Relaxed structures: Fe5Ga

In Fe5Ga, every Ga atom was replaced by Zn, In or Tl. Each began in the structure of Fe5Ga, and the atoms and the lattice relaxed within its symmetry.

Fe5Ga (P4/mmm), spin-polarized, relaxed in optPBE-vdW (VASP):
{"group": "P4/mmm", "cell": {"a": 2.965, "c": 8.227}, "sites": [["Fe", "1a", 0, 0, 0], ["Fe", "2g", 0, 0, 0.3266], ["Fe", "2h", 0.5, 0.5, 0.168], ["Ga", "1d", 0.5, 0.5, 0.5]]}

Fe5In (P4/mmm), spin-polarized, relaxed in PBEsol (VASP) (doubtful):
{"group": "P4/mmm", "cell": {"a": 2.893, "c": 8.86}, "sites": [["Fe", "1a", 0, 0, 0], ["Fe", "2g", 0, 0, 0.2962], ["Fe", "2h", 0.5, 0.5, 0.1543], ["In", "1d", 0.5, 0.5, 0.5]]}

Fe5Tl (P4/mmm), spin-polarized, relaxed in optPBE-vdW (VASP):
{"group": "P4/mmm", "cell": {"a": 3.022, "c": 9.089}, "sites": [["Fe", "1a", 0, 0, 0], ["Fe", "2g", 0, 0, 0.2868], ["Fe", "2h", 0.5, 0.5, 0.1508], ["Tl", "1d", 0.5, 0.5, 0.5]]}
